Trigonal BaSrHg2Sb2 from first principles

BaSrHg2Sb2 was modelled from BaSrAg2Sb2 (P-3m1) by replacing Ag by Hg.

VASP relaxed the cell in r2SCAN, with PBE PAW potentials (Sr_sv, Sb, Ba_sv_GW, Hg), a 520 eV cutoff, Gaussian smearing of 0.1 eV. A copy was also relaxed with PBEsol (VASP) and the machine-learned potential PET-MAD-S 1.6.

Computing times, on virtual CPUs of a shared AMD EPYC server
Method | k-points | One run
r2SCAN (VASP) | 9×9×4 | not given
r2SCAN (GPAW) | 9×9×4 | 3 min on 8 CPUs
PBEsol (VASP) | 9×9×4 | not given
SCAN (VASP) | 9×9×4 | not given
HSE06 (VASP) | 5×5×2 | not given
HSEsol (VASP) | 5×5×2 | not given
PET-MAD-S 1.6 | n/a | under 1 s on 1 CPU
One run is the wall time to compute the 6-atom cell from scratch, at fixed geometry with those k-points, plus any analysis of its bands, orbitals and charges, which differs between methods.

A machine-learned potential finds that this structure, once disturbed, distorts and gains at least 13 meV per atom. The density of states is a broadened average over interpolated bands, and can be 20% or more from the value at the Fermi level itself.

The crystal is trigonal (P-3m1). Its primitive cell in extended XYZ format, in Å:
6
Lattice="5.2003 0 0 -2.6001 4.5036 0 0 0 8.2608" pbc="T T T"
Sr 0 0 4.13
Hg 0 3.002 2.607
Hg 2.6 1.501 5.654
Sb 0 3.002 6.121
Sb 2.6 1.501 2.14
Ba 0 0 0

At 0 K, PET-MAD-S 1.6 finds almost no stiffness against one strain.

Formation energy (eV/atom): r2SCAN gives −0.754, PBEsol gives −0.687, PET-MAD-S 1.6 gives −0.749
Volume per atom (Å³): r2SCAN gives 32.24, PBEsol gives 30.56, PET-MAD-S 1.6 gives 32.01
Density of states at E_F (states/eV per atom): r2SCAN gives 0.34, PBEsol gives 0.35

It has no band gap in r2SCAN, and the states at the Fermi level are mainly Sb p and Hg s.